Crystal record: Sn12Si7Ge (Pm)

This crystal was derived from Sn3Ge2 (R3m; itself made from Sn by substitution) by replacing 87.5% of the Ge by Si in an ordered pattern.

VASP relaxed the cell in r2SCAN, with PBE PAW potentials (Si, Ge_d, Sn_d), a 500 eV cutoff, Gaussian smearing of 0.02 eV. A copy was also relaxed with the machine-learned potential PET-OMat-S.

Computing times, on virtual CPUs of a shared server
Method | k-points | One run
r2SCAN (VASP) | 5×3×1 | not given
r2SCAN (GPAW) | 5×3×1 | 20 min on 8 CPUs
PET-OMat-S | n/a | under 1 s on 1 CPU
One run is the wall time to compute the 20-atom cell from scratch, at fixed geometry with those k-points, plus any analysis of its bands, orbitals and charges, which differs between methods.

The crystal is monoclinic (Pm). Its primitive cell in fractional coordinates:
a, b, c = 4.362, 7.482, 17.841 Å; α, β, γ = 97.81°, 90°, 90°
Si 0 0.9501 0.8535
Si 0.5 0.4504 0.8527
Si 0.5 0.6449 0.4357
Si 0 0.1456 0.4378
Si 0.5 0.6014 0.303
Si 0 0.7024 0.1083
Si 0.5 0.2038 0.1079
Ge 0 0.1007 0.3024
Sn 0.5 0.7999 0.9008
Sn 0 0.3001 0.8999
Sn 0 0.9039 0.7072
Sn 0.5 0.4041 0.7062
Sn 0.5 0.0462 0.643
Sn 0 0.5474 0.6423
Sn 0 0.4951 0.4825
Sn 0.5 0.9943 0.4832
Sn 0 0.7475 0.2555
Sn 0.5 0.2551 0.255
Sn 0 0.3534 0.0608
Sn 0.5 0.8536 0.062

Property | Method and value
Formation energy (eV/atom) | r2SCAN gives 0.133, PET-OMat-S gives 0.125
Volume per atom (Å³) | r2SCAN gives 28.84, PET-OMat-S gives 29.82

It has no band gap in r2SCAN. The tight-binding model GFN1-xTB has no result, as it failed a test of convergence.

At 0 K, PET-OMat-S finds a vibration that is very soft or unstable. In r2SCAN it is unstable against its elements.